Crystal record: NbW3S4Se4 (Pm)

The starting structure is that of NbW3S8 (Pmm2), with half of the S replaced by Se in one ordered arrangement.

How was it computed?
PBE+D3(BJ): plane-wave DFT (GPAW), gave the structure

Computing times, on virtual CPUs of a shared server
Method | k-points | One run
PBE+D3(BJ) (GPAW) | 5×9×3 | 2.2 min on 6 CPUs
r2SCAN (VASP) | 5×9×3 | not given
One run is the wall time to compute the 12-atom cell from scratch, at fixed geometry with those k-points, plus any analysis of its bands, orbitals and charges, which differs between methods.

The density of states is a broadened average over interpolated bands, and can be 20% or more from the value at the Fermi level itself. The orbitals' densities at the program's own Fermi level add up to more than the PBE+D3(BJ) density of states. Two such values in three are over 10% too low, and some by half. The formation energy's elemental references include the S8 molecule.

Where are the atoms?
The crystal is monoclinic (Pm). Its primitive cell in POSCAR format:
NbW3S4Se4
1.0
-5.6368 0 0.0012
0 3.2535 0
0.0028 0 -12.3363
S Se Nb W
4 4 1 3
Direct
0.3387 0 0.6231
0.3392 0 0.3669
0.8302 0.5 0.3724
0.6655 0 0.1286
0.1652 0.5 0.8684
0.6646 0 0.8661
0.8318 0.5 0.6327
0.1648 0.5 0.142
0.1759 0.5 0.4948
0.6608 0 0.495
0.3347 0 0.0052
0.8288 0.5 0.0049

What does the calculation predict?
Formation energy (eV/atom): PBE+D3(BJ) gives −0.824
Volume per atom (Å³): PBE+D3(BJ) gives 18.85
Density of states within 0.4 eV of E_F (states/eV per atom): PBE+D3(BJ) gives 0.25

It has no band gap in PBE+D3(BJ), and the states at the Fermi level are mainly W d and Nb d.